Relaxed structures: CaPd4P2

In CaPd4P2, one Ca atom in 4 was replaced by Sc or La. All runs used one cell of 28 atoms, in which the atoms and the lattice relaxed.

CaPd4P2 (P42/mnm), relaxed in N12 (VASP):
{"group": "P4_2/mnm", "cell": {"a": 7.732, "c": 3.646}, "sites": [["Ca", "2a", 0, 0, 0], ["P", "4f", 0.2275, 0.7725, 0.5], ["Pd", "8i", 0.0735, 0.3209, 0.5]]}

CaPd4P2 (P42/mnm), relaxed in r2SCAN+SOC (our DFT code):
{"group": "P4_2/mnm", "cell": {"a": 7.785, "c": 3.707}, "sites": [["Ca", "2a", 0, 0, 0], ["P", "4f", 0.2275, 0.7725, 0.5], ["Pd", "8i", 0.0745, 0.3218, 0.5]]}

CaPd4P2 (P42/mnm), relaxed in HSE06 (our DFT code) (doubtful: it relaxed to a cell whose proportions differ from the given one's by over 8%):
{"group": "P4_2/mnm", "cell": {"a": 7.999, "c": 3.5}, "sites": [["Ca", "2a", 0, 0, 0], ["P", "4f", 0.2308, 0.7692, 0.5], ["Pd", "8i", 0.07, 0.3155, 0.5]]}

Sc substituting for Ca in CaPd4P2 (P42/mnm), 1 in 4, relaxed in r2SCAN (our DFT code):
{"group": "Cmmm", "cell": {"a": 10.875, "b": 10.974, "c": 7.457}, "sites": [["Ca", "2d", 0, 0, 0.5], ["Ca", "4l", 0, 0.5, 0.2468], ["P", "4g", 0.2381, 0.5, 0], ["P", "4h", 0.2254, 0.5, 0.5], ["P", "8n", 0, 0.226, 0.2448], ["Pd", "8p", 0.1257, 0.3029, 0], ["Pd", "8q", 0.1239, 0.3034, 0.5], ["Pd", "16r", 0.1954, 0.1232, 0.2523], ["Sc", "2a", 0, 0, 0]]}

Sc substituting for Ca in CaPd4P2 (P42/mnm), 1 in 4, relaxed in PBEsol (our DFT code):
{"group": "Cmmm", "cell": {"a": 10.786, "b": 10.86, "c": 7.41}, "sites": [["Ca", "2d", 0, 0, 0.5], ["Ca", "4l", 0, 0.5, 0.2469], ["P", "4g", 0.2361, 0.5, 0], ["P", "4h", 0.2254, 0.5, 0.5], ["P", "8n", 0, 0.2259, 0.2455], ["Pd", "8p", 0.1256, 0.302, 0], ["Pd", "8q", 0.1241, 0.3024, 0.5], ["Pd", "16r", 0.1962, 0.1233, 0.2518], ["Sc", "2a", 0, 0, 0]]}

Sc substituting for Ca in CaPd4P2 (P42/mnm), 1 in 4, relaxed in N12 (VASP):
{"group": "Cmmm", "cell": {"a": 10.818, "b": 10.862, "c": 7.343}, "sites": [["Ca", "2d", 0, 0, 0.5], ["Ca", "4l", 0, 0.5, 0.2472], ["P", "4g", 0.2378, 0.5, 0], ["P", "4h", 0.2254, 0.5, 0.5], ["P", "8n", 0, 0.2257, 0.2452], ["Pd", "8p", 0.1255, 0.303, 0], ["Pd", "8q", 0.1234, 0.3033, 0.5], ["Pd", "16r", 0.1958, 0.1234, 0.2524], ["Sc", "2a", 0, 0, 0]]}

Sc substituting for Ca in CaPd4P2 (P42/mnm), 1 in 4, relaxed in r2SCAN+SOC (our DFT code):
{"group": "Cmmm", "cell": {"a": 10.878, "b": 10.967, "c": 7.456}, "sites": [["Ca", "2d", 0, 0, 0.5], ["Ca", "4l", 0, 0.5, 0.2467], ["P", "4g", 0.2379, 0.5, 0], ["P", "4h", 0.2252, 0.5, 0.5], ["P", "8n", 0, 0.2258, 0.2447], ["Pd", "8p", 0.1257, 0.3029, 0], ["Pd", "8q", 0.1239, 0.3034, 0.5], ["Pd", "16r", 0.1954, 0.1232, 0.2523], ["Sc", "2a", 0, 0, 0]]}

Sc substituting for Ca in CaPd4P2 (P42/mnm), 1 in 4, relaxed in HSE06 (our DFT code) (doubtful: it relaxed to a cell whose proportions differ from the given one's by over 8%):
{"group": "Cmmm", "cell": {"a": 11.131, "b": 11.554, "c": 6.887}, "sites": [["Ca", "2d", 0, 0, 0.5], ["Ca", "4l", 0, 0.5, 0.2508], ["P", "4g", 0.231, 0.5, 0], ["P", "4h", 0.2314, 0.5, 0.5], ["P", "8n", 0, 0.2329, 0.2486], ["Pd", "8p", 0.1254, 0.3096, 0], ["Pd", "8q", 0.1269, 0.3085, 0.5], ["Pd", "16r", 0.1825, 0.1186, 0.2447], ["Sc", "2a", 0, 0, 0]]}

La substituting for Ca in CaPd4P2 (P42/mnm), 1 in 4, relaxed in r2SCAN (our DFT code):
{"group": "Cmmm", "cell": {"a": 10.934, "b": 11.216, "c": 7.413}, "sites": [["Ca", "2d", 0, 0, 0.5], ["Ca", "4l", 0, 0.5, 0.2479], ["La", "2a", 0, 0, 0], ["P", "4i", 0, 0.2754, 0], ["P", "4j", 0, 0.2738, 0.5], ["P", "8o", 0.2266, 0, 0.2502], ["Pd", "8p", 0.1997, 0.3772, 0], ["Pd", "8q", 0.1969, 0.379, 0.5], ["Pd", "16r", 0.1251, 0.2027, 0.2548]]}

La substituting for Ca in CaPd4P2 (P42/mnm), 1 in 4, relaxed in PBEsol (our DFT code):
{"group": "Cmmm", "cell": {"a": 10.834, "b": 11.022, "c": 7.411}, "sites": [["Ca", "2d", 0, 0, 0.5], ["Ca", "4l", 0, 0.5, 0.2482], ["La", "2a", 0, 0, 0], ["P", "4i", 0, 0.2757, 0], ["P", "4j", 0, 0.2743, 0.5], ["P", "8o", 0.226, 0, 0.25], ["Pd", "8p", 0.2009, 0.3766, 0], ["Pd", "8q", 0.1985, 0.3781, 0.5], ["Pd", "16r", 0.1249, 0.2029, 0.2541]]}

La substituting for Ca in CaPd4P2 (P42/mnm), 1 in 4, relaxed in N12 (VASP):
{"group": "Cmmm", "cell": {"a": 10.832, "b": 11.136, "c": 7.293}, "sites": [["Ca", "2d", 0, 0, 0.5], ["Ca", "4l", 0, 0.5, 0.2479], ["La", "2a", 0, 0, 0], ["P", "4i", 0, 0.2746, 0], ["P", "4j", 0, 0.2741, 0.5], ["P", "8o", 0.2253, 0, 0.2502], ["Pd", "8p", 0.1987, 0.3774, 0], ["Pd", "8q", 0.1962, 0.379, 0.5], ["Pd", "16r", 0.1252, 0.2013, 0.2542]]}

La substituting for Ca in CaPd4P2 (P42/mnm), 1 in 4, relaxed in r2SCAN+SOC (our DFT code):
{"group": "Cmmm", "cell": {"a": 10.933, "b": 11.209, "c": 7.417}, "sites": [["Ca", "2d", 0, 0, 0.5], ["Ca", "4l", 0, 0.5, 0.248], ["La", "2a", 0, 0, 0], ["P", "4i", 0, 0.2755, 0], ["P", "4j", 0, 0.274, 0.5], ["P", "8o", 0.2264, 0, 0.2502], ["Pd", "8p", 0.1998, 0.3773, 0], ["Pd", "8q", 0.197, 0.379, 0.5], ["Pd", "16r", 0.1251, 0.2029, 0.2548]]}

La substituting for Ca in CaPd4P2 (P42/mnm), 1 in 4, relaxed in HSE06 (our DFT code):
{"group": "Cmmm", "cell": {"a": 10.972, "b": 11.595, "c": 7.115}, "sites": [["Ca", "2d", 0, 0, 0.5], ["Ca", "4l", 0, 0.5, 0.2469], ["La", "2a", 0, 0, 0], ["P", "4i", 0, 0.272, 0], ["P", "4j", 0, 0.2722, 0.5], ["P", "8o", 0.2263, 0, 0.25], ["Pd", "8p", 0.1963, 0.3802, 0], ["Pd", "8q", 0.193, 0.3825, 0.5], ["Pd", "16r", 0.1256, 0.2025, 0.2562]]}
